Crystal record: Ti2InCN2 (Cm)

The starting structure is that of TiN (Fm-3m), with 1/3 of the N replaced by C and 1/3 of the Ti replaced by In in one ordered arrangement.

The geometry is from PBE (VASP, 520 eV cutoff) under symmetry constraints. Values from the machine-learned potential PET-OMat-S follow a separate relaxation.

Computing times, on virtual CPUs of a shared server
Method | k-points | One run
PBE (VASP) | 10×5×10 | 3.3 min on 8 CPUs
PET-OMat-S | n/a | under 1 s on 1 CPU
One run is the wall time to compute the 12-atom cell from scratch, at fixed geometry with those k-points, plus any analysis of its bands, orbitals and charges, which differs between methods.

The density of states is a broadened average over interpolated bands, and can be 20% or more from the value at the Fermi level itself. The formation energy's elemental references include diamond-cubic C. The k-mesh alone can make changes of about 3% in the density of states, so its trend here is hardly resolved. A review of the runs doubts the density of states, as the average over energy may be far from the value at the Fermi level itself, and can even change the other way.

data_Ti2InCN2
_symmetry_space_group_name_H-M 'Cm'
_symmetry_Int_Tables_number 8
_cell_length_a 13.786
_cell_length_b 3.128
_cell_length_c 6.347
_cell_angle_alpha 90
_cell_angle_beta 103.49
_cell_angle_gamma 90
loop_
_atom_site_label
_atom_site_fract_x
_atom_site_fract_y
_atom_site_fract_z
C1 0.838 0 0.9368
C2 0.4991 0 0.2485
N1 0.1585 0 0.5534
N2 0.1618 0 0.109
N3 0.8366 0 0.3997
N4 0.5048 0 0.7482
Ti1 0.9972 0 0.0068
Ti2 0.0016 0 0.4892
Ti3 0.6544 0 0.3198
Ti4 0.3432 0 0.1793
In1 0.6696 0 0.8405
In2 0.3354 0 0.6687

At 0 K, PET-OMat-S finds no imaginary vibration in a supercell of 24 atoms.

Method | Formation energy (eV/atom) | Volume per atom (Å³) | Bulk modulus (GPa) | Density of states within 0.4 eV of E_F (states/eV per atom)
PBE | −0.603 | 11.09 | n/a | 0.29
PET-OMat-S | −0.633 | 11.03 | 198 | n/a

It has no band gap in PBE, and the states at the Fermi level are mainly Ti d.